Relaxed structures: YZr4O9

The amount of S in YZr4O9 was varied, by putting it in place of one O atom (site 4 of 9) in cells of 28 and 14 atoms. In each cell the atoms and the lattice relaxed.

YZr4O9 (P1), relaxed in r2SCAN:
14
Lattice="5.1958 -0.0256 0.0189 2.2926 5.5971 0.0181 2.2807 0.1643 5.884" pbc="T T T"
Y 0.013 0.012 0.012
O 1.454 3.499 0.038
O 4.089 4.137 0.698
Zr 2.731 2.473 1.25
O 3.854 0.604 1.731
O 1.285 0.985 1.663
Zr 4.77 4.812 2.54
O 6.242 3.315 2.827
O 3.614 2.864 3.186
Zr 5.18 1.42 3.288
O 8.614 5.351 3.997
O 6.098 5.577 4.261
Zr 7.259 3.792 4.676
O 6.138 2.047 5.207

YZr4O9 (P1), relaxed in PBEsol:
14
Lattice="5.168 -0.0258 0.0241 2.2799 5.5594 0.0252 2.2745 0.1681 5.8549" pbc="T T T"
Y 0.012 0.003 0.016
O 1.442 3.474 0.044
O 4.067 4.111 0.696
Zr 2.723 2.462 1.254
O 3.836 0.612 1.727
O 1.284 0.971 1.65
Zr 4.74 4.782 2.539
O 6.222 3.288 2.807
O 3.603 2.859 3.18
Zr 5.161 1.412 3.273
O 8.574 5.326 4.004
O 6.066 5.536 4.24
Zr 7.22 3.768 4.657
O 6.095 2.036 5.193

YZr4O9 (P1), relaxed in HSE06:
14
Lattice="5.1813 -0.0301 0.0251 2.2812 5.5608 0.0309 2.2814 0.1718 5.8766" pbc="T T T"
Y 0.014 0.01 0.026
O 1.448 3.479 0.041
O 4.106 4.088 0.691
Zr 2.704 2.493 1.278
O 3.837 0.625 1.741
O 1.279 0.978 1.663
Zr 4.731 4.78 2.534
O 6.214 3.282 2.829
O 3.612 2.845 3.206
Zr 5.171 1.398 3.296
O 8.605 5.332 4.026
O 6.081 5.523 4.265
Zr 7.247 3.767 4.667
O 6.126 2.047 5.195

S substituting for O (site 4 of 9) in YZr4O9 (P1), 5.56% S, relaxed in r2SCAN:
28
Lattice="-2.9831 5.6361 0.1166 3.3192 -0.1462 -6.1288 -7.7063 -5.5932 0.409" pbc="T T T"
O -0.655 3.265 -5.851
Y 0.169 5.372 -5.863
O -2.97 -2.221 -5.672
O -0.354 -1.61 -5.297
O -5.775 -1.617 -4.931
Zr -4.496 2.178 -4.85
Zr 0.763 2.168 -4.848
O 1.879 0.352 -4.291
O -0.772 0.828 -4.179
O -3.442 0.361 -4.143
O -6.031 0.924 -3.964
Zr 0.378 -0.968 -3.268
Zr -4.972 -0.883 -3.152
O -3.669 2.691 -2.994
O -1.045 3.181 -2.99
O -5.906 -2.843 -2.791
O -3.445 -2.293 -2.775
Zr -2.161 1.308 -2.595
Zr -4.312 -4.169 -2.53
O -1.213 -0.505 -1.891
O -6.474 -0.465 -1.775
O -3.767 0.009 -1.463
Zr -2.637 -1.777 -0.968
S -8.974 0.569 -0.853
Zr -8.077 -1.875 -0.709
O -1.465 1.861 -0.568
O -6.45 1.948 -0.43
Y -5.374 -0.024 0.252

S substituting for O (site 4 of 9) in YZr4O9 (P1), 5.56% S, relaxed in PBEsol:
28
Lattice="-3.0427 5.5867 0.1463 3.3445 -0.1981 -6.1683 -7.6304 -5.421 0.4331" pbc="T T T"
O -0.657 3.204 -5.856
Y 0.118 5.292 -5.836
O -2.885 -2.216 -5.732
O -0.291 -1.554 -5.297
O -5.662 -1.514 -4.965
Zr 0.822 2.105 -4.956
Zr -4.456 2.137 -4.854
O 1.904 0.303 -4.292
O -0.733 0.838 -4.183
O -3.394 0.363 -4.14
O -6.006 0.954 -3.939
Zr 0.331 -0.956 -3.327
Zr -4.961 -0.821 -3.098
O -3.689 2.674 -3
O -1.183 3.207 -2.883
O -5.889 -2.745 -2.794
O -3.42 -2.207 -2.774
Zr -2.143 1.302 -2.608
Zr -4.265 -4.076 -2.548
O -1.183 -0.514 -1.909
O -6.478 -0.394 -1.71
O -3.753 0.086 -1.464
Zr -2.627 -1.709 -0.953
S -9.002 0.616 -0.844
Zr -7.965 -1.746 -0.615
O -1.438 1.824 -0.566
O -6.478 1.982 -0.387
Y -5.353 0.061 0.274

S substituting for O (site 4 of 9) in YZr4O9 (P1), 5.56% S, relaxed in HSE06:
28
Lattice="-2.9675 5.6222 0.1225 3.3134 -0.1464 -6.1112 -7.6935 -5.5937 0.4072" pbc="T T T"
O -0.651 3.261 -5.82
Y 0.183 5.358 -5.848
O -2.96 -2.222 -5.647
O -0.36 -1.622 -5.293
O -5.782 -1.627 -4.909
Zr -4.478 2.17 -4.832
Zr 0.757 2.163 -4.814
O 1.884 0.357 -4.279
O -0.771 0.82 -4.165
O -3.431 0.355 -4.129
O -6.006 0.913 -3.947
Zr 0.397 -0.964 -3.243
Zr -4.953 -0.891 -3.147
O -3.642 2.678 -2.994
O -1.023 3.15 -2.978
O -5.875 -2.847 -2.794
O -3.435 -2.3 -2.755
Zr -2.15 1.3 -2.586
Zr -4.297 -4.172 -2.523
O -1.214 -0.503 -1.88
O -6.449 -0.473 -1.778
O -3.759 -0.01 -1.46
Zr -2.633 -1.778 -0.96
S -8.943 0.567 -0.844
Zr -8.082 -1.884 -0.705
O -1.477 1.861 -0.564
O -6.433 1.937 -0.424
Y -5.366 -0.039 0.252

S substituting for O (site 4 of 9) in YZr4O9 (P1), 11.1% S, relaxed in r2SCAN:
14
Lattice="5.4677 -0.0504 -0.394 2.3836 5.5659 -0.2179 1.9296 0.0958 5.9391" pbc="T T T"
Y 7.671 5.427 -0.467
O 6.865 3.338 -0.369
O 4.029 4.065 0.344
Zr 2.917 2.154 0.691
O 3.98 0.396 1.464
O 1.302 0.964 1.676
Zr 4.678 4.709 2.271
O 3.811 2.764 2.443
O 6.262 3.365 2.672
Zr 5.432 1.439 2.844
O 8.616 5.06 3.337
S 3.623 0.597 4.399
Zr 7.109 3.801 4.497
O 6.174 1.928 4.933

S substituting for O (site 4 of 9) in YZr4O9 (P1), 11.1% S, relaxed in PBEsol:
14
Lattice="5.4417 -0.0591 -0.3984 2.363 5.5181 -0.2209 1.9125 0.0904 5.8964" pbc="T T T"
Y 7.627 5.368 -0.474
O 6.821 3.294 -0.371
O 3.998 4.028 0.332
Zr 2.902 2.123 0.666
O 3.96 0.379 1.457
O 1.297 0.95 1.66
Zr 4.642 4.668 2.256
O 3.782 2.734 2.423
O 6.227 3.334 2.639
Zr 5.401 1.419 2.814
O 8.556 5.001 3.31
S 3.598 0.601 4.369
Zr 7.056 3.769 4.459
O 6.142 1.894 4.884

S substituting for O (site 4 of 9) in YZr4O9 (P1), 11.1% S, relaxed in HSE06:
14
Lattice="5.4473 -0.0498 -0.3974 2.3754 5.5466 -0.2151 1.9177 0.1002 5.9242" pbc="T T T"
Y 7.639 5.407 -0.471
O 6.839 3.327 -0.372
O 4.009 4.053 0.349
Zr 2.906 2.148 0.685
O 3.968 0.401 1.46
O 1.298 0.96 1.676
Zr 4.665 4.692 2.27
O 3.806 2.753 2.424
O 6.239 3.351 2.67
Zr 5.411 1.434 2.833
O 8.58 5.047 3.322
S 3.602 0.604 4.383
Zr 7.07 3.794 4.489
O 6.144 1.927 4.922
